Relaxed structures: Ti5Si3

The amount of Ge in Ti5Si3 was varied, by putting it in place of one Si atom in cells of 32 and 16 atoms. In each cell the atoms and the lattice relaxed.

Ge substituting for Si in Ti5Si3 (P63/mcm), 8.33% Ge, relaxed in PBEsol (GPAW):
{"group": "Amm2", "cell": {"a": 10.16, "b": 12.846, "c": 7.41}, "sites": [["Ge", "2b", 0.5, 0, 0.6091], ["Si", "2a", 0, 0, 0.6068], ["Si", "4c", 0.2487, 0, 0.3919], ["Si", "4d", 0, 0.1962, 0.196], ["Si", "4e", 0.5, 0.1964, 0.1971], ["Si", "8f", 0.2499, 0.196, 0.8036], ["Ti", "2a", 0, 0, 0.2486], ["Ti", "2b", 0.5, 0, 0.247], ["Ti", "4c", 0.2473, 0, 0.7511], ["Ti", "4d", 0, 0.1249, 0.8748], ["Ti", "4e", 0.5, 0.1263, 0.8775], ["Ti", "8f", 0.1249, 0.1668, 0.4999], ["Ti", "8f", 0.2501, 0.1251, 0.1249], ["Ti", "8f", 0.3744, 0.1675, 0.4996]]}

Ge substituting for Si in Ti5Si3 (P63/mcm), 16.7% Ge, relaxed in PBEsol (GPAW):
16
Lattice="0 0 5.0871 7.414 0 0 3.707 6.4325 0" pbc="T T T"
Ti 1.824 0 1.272
Ge 4.511 0 1.272
Ti 6.502 1.627 1.272
Si 1.459 2.526 1.272
Si 5.166 3.906 1.272
Ti 2.795 4.805 1.272
Ti 3.703 2.156 2.549
Ti 7.41 4.277 2.549
Si 2.9 0 3.815
Ti 5.575 0 3.815
Ti 8.342 1.613 3.815
Si 5.957 2.519 3.815
Si 9.664 3.914 3.815
Ti 4.635 4.82 3.815
Ti 3.703 2.156 5.082
Ti 7.41 4.277 5.082
